Relaxed structures: SrMg2Rh2

The amount of Ca in SrMg2Rh2 was varied, by putting it in place of one Mg atom in cells of 45, 25 and 10 atoms. In each cell the atoms and the lattice relaxed.

SrMg2Rh2 (I4/mmm), relaxed in PBEsol (our DFT code):
{"group": "I4/mmm", "cell": {"a": 4.32, "c": 11.053}, "sites": [["Mg", "4d", 0, 0.5, 0.25], ["Rh", "4e", 0, 0, 0.388], ["Sr", "2a", 0, 0, 0]]}

SrMg2Rh2 (I4/mmm), relaxed in LDA (VASP):
{"group": "I4/mmm", "cell": {"a": 4.272, "c": 10.937}, "sites": [["Mg", "4d", 0, 0.5, 0.25], ["Rh", "4e", 0, 0, 0.388], ["Sr", "2a", 0, 0, 0]]}

SrMg2Rh2 (I4/mmm), relaxed in LAK (VASP):
{"group": "I4/mmm", "cell": {"a": 4.388, "c": 11.302}, "sites": [["Mg", "4d", 0, 0.5, 0.25], ["Rh", "4e", 0, 0, 0.3866], ["Sr", "2a", 0, 0, 0]]}

SrMg2Rh2 (I4/mmm), relaxed in HSE06 (our DFT code):
{"group": "I4/mmm", "cell": {"a": 4.329, "c": 11.166}, "sites": [["Mg", "4d", 0, 0.5, 0.25], ["Rh", "4e", 0, 0, 0.3865], ["Sr", "2a", 0, 0, 0]]}

SrMg2Rh2 (I4/mmm), relaxed in HSE12s (our DFT code):
{"group": "I4/mmm", "cell": {"a": 4.305, "c": 11.215}, "sites": [["Mg", "4d", 0, 0.5, 0.25], ["Rh", "4e", 0, 0, 0.3861], ["Sr", "2a", 0, 0, 0]]}

Ca substituting for Mg in SrMg2Rh2 (I4/mmm), 5.56% Ca, relaxed in r2SCAN (our DFT code):
{"group": "I-4m2", "cell": {"a": 13.083, "c": 11.161}, "sites": [["Ca", "2b", 0, 0, 0.5], ["Mg", "2a", 0, 0, 0], ["Mg", "8g", 0.1665, 0.1665, 0], ["Mg", "8g", 0.1698, 0.1698, 0.5], ["Mg", "8i", 0, 0.3338, 0.9999], ["Mg", "8i", 0, 0.3346, 0.498], ["Rh", "4f", 0, 0.5, 0.6373], ["Rh", "8i", 0, 0.1673, 0.8646], ["Rh", "8i", 0, 0.1745, 0.641], ["Rh", "16j", 0.1657, 0.3332, 0.1381], ["Sr", "2c", 0, 0.5, 0.25], ["Sr", "8h", 0.1659, 0.3341, 0.75], ["Sr", "8i", 0, 0.169, 0.2462]]}

Ca substituting for Mg in SrMg2Rh2 (I4/mmm), 5.56% Ca, relaxed in PBEsol (our DFT code):
{"group": "I-4m2", "cell": {"a": 12.998, "c": 11.104}, "sites": [["Ca", "2b", 0, 0, 0.5], ["Mg", "2a", 0, 0, 0], ["Mg", "8g", 0.1666, 0.1666, 0], ["Mg", "8g", 0.1693, 0.1693, 0.5], ["Mg", "8i", 0, 0.3338, 0.9999], ["Mg", "8i", 0, 0.3347, 0.498], ["Rh", "4f", 0, 0.5, 0.6377], ["Rh", "8i", 0, 0.1673, 0.8642], ["Rh", "8i", 0, 0.1741, 0.6411], ["Rh", "16j", 0.1658, 0.3332, 0.1385], ["Sr", "2c", 0, 0.5, 0.25], ["Sr", "8h", 0.1659, 0.3341, 0.75], ["Sr", "8i", 0, 0.1688, 0.2463]]}

Ca substituting for Mg in SrMg2Rh2 (I4/mmm), 5.56% Ca, relaxed in HSE06 (our DFT code):
{"group": "I-4m2", "cell": {"a": 13.022, "c": 11.232}, "sites": [["Ca", "2b", 0, 0, 0.5], ["Mg", "2a", 0, 0, 0], ["Mg", "8g", 0.1665, 0.1665, 0], ["Mg", "8g", 0.1699, 0.1699, 0.5], ["Mg", "8i", 0, 0.3337, 0.9999], ["Mg", "8i", 0, 0.3348, 0.4979], ["Rh", "4f", 0, 0.5, 0.6362], ["Rh", "8i", 0, 0.1673, 0.8655], ["Rh", "8i", 0, 0.1751, 0.6399], ["Rh", "16j", 0.1656, 0.3332, 0.1372], ["Sr", "2c", 0, 0.5, 0.25], ["Sr", "8h", 0.1658, 0.3342, 0.75], ["Sr", "8i", 0, 0.1691, 0.246]]}

Ca substituting for Mg in SrMg2Rh2 (I4/mmm), 5.56% Ca, relaxed in HSE12s (our DFT code):
{"group": "I-4m2", "cell": {"a": 12.955, "c": 11.275}, "sites": [["Ca", "2b", 0, 0, 0.5], ["Mg", "2a", 0, 0, 0], ["Mg", "8g", 0.1664, 0.1664, 0], ["Mg", "8g", 0.1702, 0.1702, 0.5], ["Mg", "8i", 0, 0.3335, 0.9997], ["Mg", "8i", 0, 0.3347, 0.4979], ["Rh", "4f", 0, 0.5, 0.6357], ["Rh", "8i", 0, 0.1671, 0.8657], ["Rh", "8i", 0, 0.1751, 0.6393], ["Rh", "16j", 0.1655, 0.3332, 0.1368], ["Sr", "2c", 0, 0.5, 0.25], ["Sr", "8h", 0.1657, 0.3343, 0.75], ["Sr", "8i", 0, 0.1692, 0.246]]}

Ca substituting for Mg in SrMg2Rh2 (I4/mmm), 10% Ca, relaxed in r2SCAN (our DFT code):
{"group": "I-4", "cell": {"a": 9.794, "c": 11.174}, "sites": [["Ca", "2d", 0, 0.5, 0.75], ["Mg", "2c", 0, 0.5, 0.25], ["Mg", "8g", 0.0996, 0.7996, 0.2521], ["Mg", "8g", 0.1004, 0.805, 0.7505], ["Rh", "4e", 0, 0, 0.3884], ["Rh", "8g", 0.0999, 0.3001, 0.1144], ["Rh", "8g", 0.1052, 0.2912, 0.8909], ["Sr", "2a", 0, 0, 0], ["Sr", "8g", 0.102, 0.2979, 0.4963]]}

Ca substituting for Mg in SrMg2Rh2 (I4/mmm), 10% Ca, relaxed in PBEsol (our DFT code):
{"group": "I-4", "cell": {"a": 9.724, "c": 11.123}, "sites": [["Ca", "2d", 0, 0.5, 0.75], ["Mg", "2c", 0, 0.5, 0.25], ["Mg", "8g", 0.0995, 0.7996, 0.2521], ["Mg", "8g", 0.1003, 0.8042, 0.7504], ["Rh", "4e", 0, 0, 0.3887], ["Rh", "8g", 0.0999, 0.3, 0.1139], ["Rh", "8g", 0.1048, 0.2919, 0.8911], ["Sr", "2a", 0, 0, 0], ["Sr", "8g", 0.1017, 0.2981, 0.4965]]}

Ca substituting for Mg in SrMg2Rh2 (I4/mmm), 10% Ca, relaxed in HSE06 (our DFT code):
{"group": "I-4", "cell": {"a": 9.759, "c": 11.229}, "sites": [["Ca", "2d", 0, 0.5, 0.75], ["Mg", "2c", 0, 0.5, 0.25], ["Mg", "8g", 0.0992, 0.7994, 0.2522], ["Mg", "8g", 0.1003, 0.8051, 0.7506], ["Rh", "4e", 0, 0, 0.3873], ["Rh", "8g", 0.1002, 0.3001, 0.1153], ["Rh", "8g", 0.1059, 0.2905, 0.8897], ["Sr", "2a", 0, 0, 0], ["Sr", "8g", 0.102, 0.2977, 0.4962]]}

Ca substituting for Mg in SrMg2Rh2 (I4/mmm), 10% Ca, relaxed in HSE12s (our DFT code):
{"group": "I-4", "cell": {"a": 9.703, "c": 11.287}, "sites": [["Ca", "2d", 0, 0.5, 0.75], ["Mg", "2c", 0, 0.5, 0.25], ["Mg", "8g", 0.0996, 0.7993, 0.2523], ["Mg", "8g", 0.1007, 0.8058, 0.7507], ["Rh", "4e", 0, 0, 0.387], ["Rh", "8g", 0.0997, 0.3005, 0.1155], ["Rh", "8g", 0.1058, 0.2904, 0.8891], ["Sr", "2a", 0, 0, 0], ["Sr", "8g", 0.1021, 0.2976, 0.4962]]}

Ca substituting for Mg in SrMg2Rh2 (I4/mmm), 25% Ca, relaxed in r2SCAN (our DFT code):
10
Lattice="-4.4232 4.4232 0 -4.4157 -4.4157 0 2.2078 2.2078 5.6597" pbc="T T T"
Sr -4.381 -0.034 0
Sr -0.038 0.038 0
Rh -2.303 -2.206 1.254
Rh -2.117 2.21 1.254
Mg -2.21 0.002 2.83
Ca -4.421 2.213 2.83
Mg -0.002 2.21 2.83
Mg -2.213 4.421 2.83
Rh -4.418 -0.091 4.406
Rh -0.002 0.095 4.406

Ca substituting for Mg in SrMg2Rh2 (I4/mmm), 25% Ca, relaxed in PBEsol (our DFT code):
10
Lattice="-4.3834 4.3834 0 -4.3766 -4.3766 0 2.1883 2.1883 5.6369" pbc="T T T"
Sr -4.348 -0.029 0
Sr -0.032 0.032 0
Rh -2.276 -2.186 1.245
Rh -2.104 2.189 1.245
Mg -2.19 0.002 2.818
Ca -4.382 2.193 2.818
Mg -0.002 2.19 2.818
Mg -2.193 4.382 2.818
Rh -4.378 -0.085 4.392
Rh -0.002 0.088 4.392

Ca substituting for Mg in SrMg2Rh2 (I4/mmm), 25% Ca, relaxed in LDA (GPAW):
10
Lattice="-4.3284 4.3284 0 -4.3213 -4.3213 0 2.1607 2.1607 5.5843" pbc="T T T"
Sr -4.296 -0.026 0
Sr -0.029 0.029 0
Rh -2.249 -2.158 1.236
Rh -2.076 2.162 1.236
Mg -2.162 0.002 2.792
Ca -4.327 2.166 2.792
Mg -0.002 2.162 2.792
Mg -2.166 4.327 2.792
Rh -4.322 -0.085 4.348
Rh -0.003 0.088 4.348

Ca substituting for Mg in SrMg2Rh2 (I4/mmm), 25% Ca, relaxed in LAK (VASP):
10
Lattice="-4.4617 4.4617 0 -4.4499 -4.4499 0 2.225 2.225 5.8013" pbc="T T T"
Sr -4.416 -0.034 0
Sr -0.039 0.039 0
Rh -2.324 -2.239 1.287
Rh -2.132 2.245 1.287
Mg -2.228 0.003 2.901
Ca -4.459 2.234 2.901
Mg -0.003 2.228 2.901
Mg -2.234 4.459 2.901
Rh -4.47 -0.093 4.514
Rh 0.014 0.099 4.514

Ca substituting for Mg in SrMg2Rh2 (I4/mmm), 25% Ca, relaxed in HSE06 (our DFT code):
10
Lattice="-4.3981 4.3981 0 -4.3919 -4.3919 0 2.196 2.196 5.7101" pbc="T T T"
Sr -4.359 -0.033 0
Sr -0.036 0.036 0
Rh -2.297 -2.195 1.278
Rh -2.098 2.198 1.278
Mg -2.198 0.002 2.855
Ca -4.397 2.201 2.855
Mg -0.002 2.198 2.855
Mg -2.201 4.397 2.855
Rh -4.394 -0.098 4.432
Rh -0.001 0.101 4.432

Ca substituting for Mg in SrMg2Rh2 (I4/mmm), 25% Ca, relaxed in HSE12s (our DFT code):
10
Lattice="-4.381 4.381 0 -4.3741 -4.3741 0 2.1871 2.1871 5.7237" pbc="T T T"
Sr -4.339 -0.035 0
Sr -0.038 0.038 0
Rh -2.287 -2.187 1.287
Rh -2.09 2.19 1.287
Mg -2.189 0.002 2.862
Ca -4.379 2.192 2.862
Mg -0.002 2.189 2.862
Mg -2.192 4.379 2.862
Rh -4.377 -0.097 4.436
Rh 0 0.1 4.436
